Ir2TlPb2 (P-3m1)

Ir2TlPb2 was built from Ir2TlSi2 (P-3m1; itself made from Co2AlSi2 by substitution) by replacing Si by Pb.

Method
Our DFT code relaxed the cell in PBEsol, with our DFT code's soft PAW datasets, plane waves to 420 eV, Gaussian smearing of 0.1 eV. A copy was also relaxed with the machine-learned potential PET-OMat-S.

Computing times, on virtual CPUs of a shared Intel Xeon (Granite Rapids) server
Method | k-points | One run
PBEsol (our DFT code) | 10×10×8 | 60 s on 1 CPU
TPSS (VASP) | 10×10×8 | not given
PET-OMat-S | n/a | under 1 s on 1 CPU
One run is the wall time to compute the 5-atom cell from scratch, at fixed geometry with those k-points, plus any analysis of its bands, orbitals and charges, which differs between methods.

The density of states is a broadened average over interpolated bands, and can be 20% or more from the value at the Fermi level itself.

Structure
data_Ir2TlPb2
_symmetry_space_group_name_H-M 'P-3m1'
_symmetry_Int_Tables_number 164
_cell_length_a 4.702
_cell_length_b 4.702
_cell_length_c 5.585
_cell_angle_alpha 90
_cell_angle_beta 90
_cell_angle_gamma 120
loop_
_atom_site_label
_atom_site_fract_x
_atom_site_fract_y
_atom_site_fract_z
Pb1 0.3333 0.6667 0.3427
Ir1 0.6667 0.3333 0.157
Tl1 0 0 0

Stability
At 0 K, PBEsol finds no imaginary vibration at the zone centre. In PBEsol it is unstable against its elements.

Properties
Property | PBEsol | PET-OMat-S
Formation energy (eV/atom) | 0.335 | 0.354
Volume per atom (Å³) | 21.38 | 22.60
Bulk modulus (GPa) | n/a | 96
Density of states at E_F (states/eV per atom) | 0.32 | n/a
Highest phonon at Γ (cm⁻¹) | 148 | 125

It has no band gap in PBEsol.